Relaxed structures: AsP

In AsP, one As atom in 16 was replaced by Si, Ge or Pb. All runs used one cell of 32 atoms, in which the atoms and the lattice relaxed.

AsP (P21/m), relaxed in rVV10:
{"group": "P2_1/m", "cell": {"a": 4.443, "b": 3.49, "c": 6.094, "beta": 90.83}, "sites": [["As", "2e", 0.1638, 0.75, 0.0898], ["P", "2e", 0.1327, 0.25, 0.5806]]}

Si substituting for As in AsP (P21/m), 1 in 16, relaxed in rVV10:
32
Lattice="-0.0898 6.9875 6.085 -0.0898 -6.9875 6.085 8.6875 0 6.1059" pbc="T T T"
P 0.534 -2.618 3.533
P 0.539 0.873 3.529
As 3.538 -2.63 5.564
As 3.589 0.876 5.556
Si 0.625 -4.367 6.611
As 0.634 -0.876 6.623
As 5.01 -0.883 6.644
As 0.622 2.62 6.618
As 5.033 2.62 6.646
As 0.634 6.116 6.623
P 8.074 -0.872 8.648
P 3.671 2.62 8.645
P 8.123 2.62 8.613
P 3.644 -4.367 8.652
P 3.672 -0.869 8.656
P 3.672 6.109 8.656
P 4.827 -6.111 9.627
P 0.449 -2.62 9.614
P 4.827 -2.624 9.627
P 0.445 0.871 9.618
P 4.818 0.883 9.644
P 4.818 4.358 9.644
As 3.499 -2.623 11.641
As 3.448 0.883 11.649
As 7.884 0.864 11.64
As 7.884 4.377 11.64
As 7.918 -6.086 11.657
As 7.918 -2.648 11.657
As 4.92 -0.864 12.729
As 4.892 2.62 12.734
P 7.984 -0.875 14.733
P 7.982 2.62 14.741

Ge substituting for As in AsP (P21/m), 1 in 16, relaxed in rVV10:
32
Lattice="-0.0944 6.997 6.1011 -0.0944 -6.997 6.1011 8.6958 0 6.1157" pbc="T T T"
P 0.513 -2.609 3.54
P 0.513 0.883 3.56
As 3.57 -2.629 5.563
As 3.587 0.874 5.561
Ge 0.709 -4.373 6.634
As 0.614 -0.897 6.641
As 0.62 2.624 6.644
As 0.614 6.145 6.641
As 5.019 -0.876 6.656
As 5.026 2.624 6.656
P 3.654 -4.373 8.665
P 3.675 -0.87 8.67
P 8.073 -0.859 8.66
P 3.675 2.624 8.665
P 8.09 2.624 8.684
P 3.675 6.118 8.67
P 4.828 -6.12 9.648
P 4.828 -2.626 9.648
P 0.419 0.86 9.641
P 0.418 -2.632 9.661
P 4.832 0.881 9.653
P 4.832 4.367 9.653
As 7.892 -6.116 11.654
As 3.493 -2.624 11.662
As 7.892 -2.63 11.654
As 3.475 0.879 11.664
As 7.89 0.862 11.693
As 7.89 4.385 11.693
As 4.925 -0.873 12.757
As 4.907 2.624 12.763
P 7.979 -0.89 14.761
P 7.983 2.624 14.77

Pb substituting for As in AsP (P21/m), 1 in 16, relaxed in rVV10:
32
Lattice="-0.1062 7.0179 6.1463 -0.1062 -7.0179 6.1463 8.7429 0 6.1456" pbc="T T T"
P 0.453 -2.591 3.562
P 0.458 0.897 3.639
As 3.676 -2.634 5.574
As 3.595 0.866 5.577
Pb 0.879 -4.386 6.698
As 0.571 -0.96 6.693
As 5.062 -0.854 6.696
As 0.632 2.632 6.717
As 5.015 2.632 6.682
As 0.571 6.223 6.693
P 3.715 -4.386 8.702
P 3.702 -0.872 8.715
P 8.095 -0.828 8.698
P 3.692 2.632 8.719
P 3.702 6.136 8.715
P 8.017 2.632 8.894
P 4.848 -6.145 9.712
P 4.848 -2.628 9.712
P 0.347 0.836 9.708
P 4.88 0.884 9.681
P 4.88 4.38 9.681
P 0.352 -2.652 9.785
As 7.804 -6.217 11.635
As 7.804 -2.556 11.635
As 3.489 -2.62 11.723
As 3.57 0.879 11.721
As 7.944 0.853 11.832
As 7.944 4.41 11.832
As 4.956 -0.9 12.842
As 4.987 2.632 12.848
P 7.989 -0.926 14.845
P 8.012 2.632 14.845
